Relaxed structures: CsCaF3

Biaxial strain was applied to CsCaF3 in the (001) plane. Positive strain is tensile. Indices refer to the conventional cell of the ordered crystal (Pm-3m). The atoms and the rest of the lattice relaxed, so that the only stress is the imposed one.

CsCaF3 (Pm-3m), +1% biaxial strain in the (001) plane, relaxed in PBE (VASP):
{"group": "P4/mmm", "cell": {"a": 4.629, "c": 4.56}, "sites": [["Ca", "1d", 0.5, 0.5, 0.5], ["Cs", "1a", 0, 0, 0], ["F", "1c", 0.5, 0.5, 0], ["F", "2e", 0, 0.5, 0.5]]}

CsCaF3 (Pm-3m), +2% biaxial strain in the (001) plane, relaxed in PBE (VASP):
{"group": "P4/mmm", "cell": {"a": 4.675, "c": 4.538}, "sites": [["Ca", "1d", 0.5, 0.5, 0.5], ["Cs", "1a", 0, 0, 0], ["F", "1c", 0.5, 0.5, 0], ["F", "2e", 0, 0.5, 0.5]]}

CsCaF3 (Pm-3m), +3% biaxial strain in the (001) plane, relaxed in PBE (VASP):
{"group": "P4/mmm", "cell": {"a": 4.721, "c": 4.518}, "sites": [["Ca", "1d", 0.5, 0.5, 0.5], ["Cs", "1a", 0, 0, 0], ["F", "1c", 0.5, 0.5, 0], ["F", "2e", 0, 0.5, 0.5]]}

CsCaF3 (Pm-3m), +3% biaxial strain in the (001) plane, other dimensions held, relaxed in PBE (VASP):
{"group": "P4/mmm", "cell": {"a": 4.721, "c": 4.583}, "sites": [["Ca", "1d", 0.5, 0.5, 0.5], ["Cs", "1a", 0, 0, 0], ["F", "1c", 0.5, 0.5, 0], ["F", "2e", 0, 0.5, 0.5]]}
